AlCrNi2C (P4/mmm)

AlCrNi2C was built from MgFeNi2C (P4/mmm) by replacing Mg by Al, then replacing Fe by Cr.

How was it computed?
r2SCAN: meta-GGA DFT, gave the structure
HSE06: hybrid DFT, relaxed for itself
PBEsol: plane-wave DFT, relaxed for itself
PET-OMat-S: machine-learned potential, relaxed for itself

Computing times, on virtual CPUs of a shared AMD EPYC server
Method | k-points | One run
r2SCAN | 10×10×10 | 84 s on 1 CPU
PBEsol | 10×10×10 | 53 s on 1 CPU
r2SCAN (second run) | 10×10×10 | 48 s on 1 CPU
HSE06 | 8×8×8 | 76 s on 6 CPUs
PET-OMat-S | n/a | under 1 s on 1 CPU
PBEsol+DMFT (w2dynamics) | 16×16×16 | not given
One run is the wall time to compute the 5-atom cell from scratch, at fixed geometry with those k-points, plus any analysis of its bands, orbitals and charges, which differs between methods. DMFT's k-points and times are for primitive cells, which can have fewer atoms, and one run covers its bands and all the iterations of its loop.

r2SCAN tends to overstate a metal's moments. The formation energy's elemental references include diamond-cubic C. HSE06 tends to make a metal's bands too wide and its moments too large, so a GGA is often nearer to measurement. The density of states is a broadened average over interpolated bands, and can be 20% or more from the value at the Fermi level itself. Bulk AlCrNi2C was computed with parallel spins. At its relaxed geometry under PBEsol, one antiparallel start ends within 15 meV per magnetic atom, so the true order is left open. That test may not hold for r2SCAN, which finds much larger moments.

Where are the atoms?
The crystal is tetragonal, P4/mmm (No. 123), with a = 3.784 Å, c = 3.793 Å. Its sites are C 1d (1/2, 1/2, 1/2); Al 1a (0, 0, 0); Cr 1c (1/2, 1/2, 0); Ni 2e (0, 1/2, 1/2).

What does the calculation predict?
Property | r2SCAN | HSE06 | PBEsol | PET-OMat-S
Formation energy (eV/atom) | −0.146 | −0.088 | −0.197 | −0.182
Spin moment per atom (μB) | 0.26 | 0.32 | 0.13 | n/a
Volume per atom (Å³) | 10.86 | 11.04 | 10.61 | 10.94
Bulk modulus (GPa) | n/a | n/a | 222 | 196
Density of states at E_F (states/eV per atom) | 0.40 | 0.24 | 0.68 | n/a
Shear modulus (GPa) | n/a | n/a | 108 | 102

It has no band gap in r2SCAN, and the states at the Fermi level are mainly Cr d and Ni d. It has none in HSE06 either. Dynamical mean-field theory (PBEsol+DMFT in w2dynamics; U = 4.5 eV and J = 0.7 eV on Cr d; U = 8.5 eV and J = 0.93 eV on Ni d) describes the paramagnet at 600 K. Such results depend on U and J. The paramagnet is a metal whose quasiparticles are damped, so its mass enhancement is rough. It has a mass enhancement of 2.1 and unscreened d moments of up to 0.9 μB.

What is known of its stability?
At 0 K, PET-OMat-S finds no imaginary vibration in a supercell of 40 atoms.